Crystal record: PdPtNi6 (Pmm2)

PdPtNi6 was derived from FePtNi6 (Pmm2; itself made from Ni3Fe by substitution) by replacing Fe by Pd.

How was it computed?
Structure relaxed by PBEsol in our DFT code. Also run on that structure: r2SCAN (our DFT code). Relaxed separately: the machine-learned potential PET-OMat-S.

Computing times, on virtual CPUs of a shared Intel Xeon (Granite Rapids) server
Method | k-points | One run
PBEsol (our DFT code) | 9×7×8 | 94 s on 8 CPUs
r2SCAN (our DFT code) | 9×7×8 | 4.1 min on 4 CPUs
PET-OMat-S | n/a | under 1 s on 1 CPU
One run is the wall time to compute the 8-atom cell from scratch, at fixed geometry with those k-points, plus any analysis of its bands, orbitals and charges, which differs between methods.

The density of states is a broadened average over interpolated bands, and can be 20% or more from the value at the Fermi level itself. The spins were started parallel, and another order may lie lower.

Where are the atoms?
{"space_group": "Pmm2 (No. 25)", "abc_angstrom": [4.153, 5.075, 4.405], "angles": [90, 90, 90], "sites": [["Pd", "1b", 0, 0.5, 0.838], ["Ni", "1a", 0, 0, 0.8217], ["Ni", "1d", 0.5, 0.5, 0.1824], ["Ni", "2h", 0.5, 0.2496, 0.661], ["Ni", "2g", 0, 0.248, 0.3379], ["Pt", "1c", 0.5, 0, 0.16]]}

What does the calculation predict?
Property | PBEsol | PET-OMat-S | r2SCAN
Formation energy (eV/atom) | 0.008 | −0.004 | n/a
Spin moment per atom (μB) | 0.59 | n/a | 0.68
Volume per atom (Å³) | 11.61 | 12.07 | n/a
Bulk modulus (GPa) | n/a | 197 | n/a
Density of states at E_F (states/eV per atom) | 1.82 | n/a | 1.35

It has no band gap in PBEsol, and the states at the Fermi level are mainly Ni d. Local-orbital PBEsol in the program CP2K has no result, as it didn't converge within the allowed steps.

What is known of its stability?
At 0 K, PET-OMat-S finds no imaginary vibration in a supercell of 64 atoms.